Relaxed structures: MgAu2PbSn2

In MgAu2PbSn2, every Mg atom was replaced by Li, Zn or In. Each began in the structure of MgAu2PbSn2, and the atoms and the lattice relaxed within its symmetry.

ZnAu2PbSn2 (R3m), held on the lattice of MgAu2PbSn2, relaxed in PBEsol:
{"group": "R3m", "cell": {"a": 4.599, "c": 23.841}, "sites": [["Au", "3a", 0, 0, 0.3869], ["Au", "3a", 0, 0, 0.8688], ["Pb", "3a", 0, 0, 0.9967], ["Sn", "3a", 0, 0, 0.2409], ["Sn", "3a", 0, 0, 0.7557], ["Zn", "3a", 0, 0, 0.501]]}
